Computed properties of RhCoPt2 (C2/m)

The starting structure is that of RhPt (R-3m), with half of the Rh replaced by Co in one ordered arrangement.

How was it computed?
The DFT code relaxed the cell in PBEsol, with the DFT code's soft PAW datasets, plane waves to 420 eV, Gaussian smearing of 0.1 eV. A copy was also relaxed with the machine-learned potential MACE-MPA-0.

Computing times, on virtual CPUs of a shared Intel Xeon (Granite Rapids) server
Method | k-points | One run
PBEsol | 14×14×8 | 32 s on 16 CPUs
MACE-MPA-0 | n/a | under 1 s on 1 CPU
One run is the wall time to compute the 4-atom cell from scratch, at fixed geometry with those k-points, plus any analysis of its bands, orbitals and charges, which differs between methods.

The density of states is a broadened average over interpolated bands, and can be 20% or more from the value at the Fermi level itself. The Fermi velocity is from interpolated bands, which at times puts it 10 to 20% too low. Bulk RhCoPt2 was computed with parallel spins. At its relaxed geometry under PBEsol, the lower of two antiparallel starts ends about 25 meV per magnetic atom higher, and no other order was tried.

Where are the atoms?
Monoclinic, C2/m (No. 12), with a = 8.898 Å, b = 2.695 Å, c = 4.661 Å, β = 100.3°
Co 2b (0, 1/2, 0)
Rh 2c (0, 0, 1/2)
Pt 4i (0.247, 0, 0.246)

What does the calculation predict?
Property | PBEsol | MACE-MPA-0
Formation energy (eV/atom) | 0.014 | −0.007
Spin moment per atom (μB) | 0.74 | n/a
Volume per atom (Å³) | 13.74 | 14.39
Bulk modulus (GPa) | n/a | 246
Density of states at E_F (states/eV per atom) | 1.42 | n/a
Highest phonon at Γ (cm⁻¹) | 232 | 201
Mean Fermi velocity (10⁵ m/s) | 3.0 | n/a

It has no band gap in PBEsol, and the states at the Fermi level are mainly Pt d, Rh d and Co d.

What is known of its stability?
At 0 K, PBEsol finds no imaginary vibration at the zone centre.